RbKH2 (R3m)

The starting structure is a calculated one from the Alexandria database (agm005112878).

We optimised the atoms and lattice with plane-wave r2SCAN in our DFT code, keeping the symmetry. We then ran the hybrid HSE06 (VASP) and RPA@r2SCAN (VASP) on the result. For comparison we relaxed it with PBEsol (our DFT code).

Computing times, on virtual CPUs of a shared Intel Xeon server
Method | k-points | One run
r2SCAN (our DFT code) | 8×8×8 | 61 s on 1 CPU
PBEsol (our DFT code) | 8×8×8 | 30 s on 1 CPU
LMBJ (VASP) | 8×8×8 | not given
MS2 (GPAW) | 8×8×8 | not given
HSE06 (VASP) | 5×5×5 | not given
DD-r2SCANH (our DFT code) | 5×5×5 | 1.9 min on 1 CPU
RPA@r2SCAN (VASP) | n/a | not given
HSE06+BSE (VASP) | 9×9×9 | not given
One run is the wall time to compute the 4-atom cell from scratch, at fixed geometry with those k-points, plus any analysis of its bands, orbitals and charges, which differs between methods. One run of DD-r2SCANH (our DFT code) leaves out the run for its permittivity. The time of a method with +BSE in its name includes its semilocal bands and screening, but not the run whose gap it borrows. The RPA's time for a cell covers about twenty starts of its program, on the primitive cell and several k-meshes, which count as one run.

The RPA's numerical error is about 5 meV per atom in a crystal with a clear gap and 15 in one without, or at times three times that, so it doesn't resolve smaller differences.

The crystal is trigonal (R3m). Its primitive cell in extended XYZ format, in Å:
4
Lattice="-4.0195 0 0 2.0097 -3.481 0 2.0097 1.1603 7.0085" pbc="T T T"
H -2.01 -1.16 1.803
H 0 0 5.123
K 0 -2.321 3.446
Rb 0 -2.321 6.997

Rb has 6 H at 2.95 to 2.98 Å; K has 6 H at 2.84 to 2.86 Å.

Property | Method and value
Band gap (eV) | r2SCAN gives 3.64, HSE06 gives 4.23, PBEsol gives 3.01
Formation energy (eV/atom) | r2SCAN gives −0.251, PBEsol gives −0.181, RPA@r2SCAN gives −0.260
Volume per atom (Å³) | r2SCAN gives 24.52, PBEsol gives 23.71
Mean static permittivity | r2SCAN gives 7.0, PBEsol gives 7.7
Bulk modulus (GPa) | PBEsol gives 13
Harmonic-mean electron mass (m_e) | r2SCAN gives 0.489, PBEsol gives 0.462
Harmonic-mean hole mass (m_e) | PBEsol gives 0.98

In r2SCAN the gap is direct; the valence edge is mainly H s. LMBJ in the program VASP disagrees on the harmonic-mean hole mass, giving 2.25 m_e. The hybrid DD-r2SCANH in our DFT code disagrees on the band gap, giving 6.00 eV. Excitons were added by the Bethe-Salpeter equation (HSE06+BSE, in VASP), on r2SCAN bands moved rigidly to the gap of HSE06. In tests, such excitons' binding energies lay 10 to 90% above those of published calculations. The ions are held still. In a polar crystal their screening weakens the real binding, at times severalfold if it is well under 1 eV. The equation's k-mesh and limited bands can put its refractive index 5% off, or 10% near the absorption edge. HSE06's gap is often 1 to 3 eV too narrow in a wide-gap crystal, and about 1 eV in a thin film, which puts the excitons too low by as much, and an index up to 15% too high. In HSE06+BSE, the lowest direct exciton's binding energy is 0.98 eV, the lowest bright exciton's energy is 3.25 eV and the mean refractive index at 589 nm is 2.02. The binding energy counts from the smallest direct gap, and that exciton is bright. The cohesive energies that follow leave out zero-point motion and spin-orbit coupling. Auxiliary-field quantum Monte Carlo (AFQMC, in our DFT code with VASP) gives a cohesive energy of 1.82 ± 0.05 eV/atom at the r2SCAN geometry, while PBEsol gives 1.78, r2SCAN gives 1.82, Hartree-Fock gives 1.24 and the RPA on Hartree-Fock's orbitals gives 1.71.

At 0 K, r2SCAN finds no imaginary vibration at the zone centre.